Computed properties of Pb4SSe3 (P-6m2)

This crystal was modelled from Cd4SSe3 (P3m1; itself made from CdSe by substitution) by replacing Cd by Pb.

Structure relaxed by r2SCAN in our DFT code. Also run on that structure: the hybrid r2SCANh (VASP). Relaxed separately: PBEsol (our DFT code).

Computing times, on virtual CPUs of a shared Intel Xeon (Granite Rapids) server
Method | k-points | One run
r2SCAN (our DFT code) | 7×7×2 | 1.8 min on 1 CPU
r2SCAN (VASP) | 7×7×2 | not given
PBEsol (our DFT code) | 7×7×2 | 89 s on 1 CPU
SCAN (VASP) | 7×7×2 | not given
r2SCANh (VASP) | 4×4×1 | not given
One run is the wall time to compute the 8-atom cell from scratch, at fixed geometry with those k-points, plus any analysis of its bands, orbitals and charges, which differs between methods.

The cell's proportions changed by 36% as it relaxed. The r2SCANh k-mesh misses a band edge, which was reached by a step of 0.37 eV along the r2SCAN bands. Spin-orbit coupling is left out of the properties listed below, though the crystal holds Pb. The formation energy's elemental references include the S8 molecule.

data_Pb4SSe3
_symmetry_space_group_name_H-M 'P-6m2'
_symmetry_Int_Tables_number 187
_cell_length_a 5.134
_cell_length_b 5.134
_cell_length_c 12.316
_cell_angle_alpha 90
_cell_angle_beta 90
_cell_angle_gamma 120
loop_
_atom_site_label
_atom_site_fract_x
_atom_site_fract_y
_atom_site_fract_z
S1 0 0 0
Se1 0.6667 0.3333 0.2484
Se2 0 0 0.5
Pb1 0 0 0.2444
Pb2 0.6667 0.3333 0
Pb3 0.6667 0.3333 0.5

Property | r2SCAN | r2SCANh | PBEsol
Band gap (eV) | 1.46 | 1.92 | 1.03
Formation energy (eV/atom) | −0.559 | n/a | −0.415
Volume per atom (Å³) | 35.14 | n/a | 34.05
Harmonic-mean electron mass (m_e) | 0.281 | n/a | 0.235
Harmonic-mean hole mass (m_e) | 0.27 | n/a | 0.24

In r2SCAN the gap is direct; the valence edge is mainly Se p and Pb s; the conduction edge is mainly Pb p.

The polar vibrations of monochalcogenides of Ge, Sn or Pb are sensitive to the pseudopotential, the basis and, with a narrow gap or none, the k-mesh. Under one functional, two programs can differ on them by tens of cm⁻¹, and even on whether the cell is stable, so a difference between methods needn't come from the functional. At 0 K, r2SCAN finds a vibration that is very soft or unstable, though local-orbital PBEsol in the program SIESTA finds no imaginary vibration at the zone centre.